Computed properties of TiRuIrAl (F-43m)

The starting structure is that of RuIrAl2 (Fm-3m), with 1/2 of the Al replaced by Ti in one ordered arrangement.

How was it computed?
Structure relaxed by PBEsol in the program VASP. Relaxed separately: the machine-learned potential PET-OMAD-S and SCAN (GPAW).

Computing times, on virtual CPUs of a shared Intel Xeon server
Method | k-points | One run
PBEsol (VASP) | 11×11×11 | not given
SCAN (GPAW) | 11×11×11 | 2 min on 2 CPUs
PET-OMAD-S | n/a | under 1 s on 1 CPU
One run is the wall time to compute the 4-atom cell from scratch, at fixed geometry with those k-points, plus any analysis of its bands, orbitals and charges, which differs between methods.

Spin-orbit coupling is left out of the properties listed below, though the crystal holds Ir. The thermal expansion is from quasi-harmonic theory to first order, for the perfect crystal. Against 85 measured crystals, PBEsol's mean coefficient was typically 8% off in insulators and 12% in metals, mostly too low, and one time in ten a quarter off or more. The phonons were computed in supercells, with k-meshes of their own. The learned potential's expansion is only a rough guide: typically 10% off PBEsol's, and at times a third or more.

Where are the atoms?
data_TiRuIrAl
_symmetry_space_group_name_H-M 'F-43m'
_symmetry_Int_Tables_number 216
_cell_length_a 6.037
_cell_length_b 6.037
_cell_length_c 6.037
_cell_angle_alpha 90
_cell_angle_beta 90
_cell_angle_gamma 90
loop_
_atom_site_label
_atom_site_fract_x
_atom_site_fract_y
_atom_site_fract_z
Al1 0.25 0.25 0.75
Ti1 0.25 0.25 0.25
Ru1 0 0 0
Ir1 0 0 0.5

What is known of its stability?
At 0 K, PBEsol finds no imaginary vibration at the zone centre.

What does the calculation predict?
Band gap (eV): PBEsol gives 0.07, SCAN gives 0.44
Formation energy (eV/atom): PBEsol gives −0.976, PET-OMAD-S gives −0.961
Volume per atom (Å³): PBEsol gives 13.75, PET-OMAD-S gives 13.74, SCAN gives 13.72
Mean linear thermal expansion coefficient at 300 K (10⁻⁶/K): PBEsol gives 6.4, PET-OMAD-S gives 7.1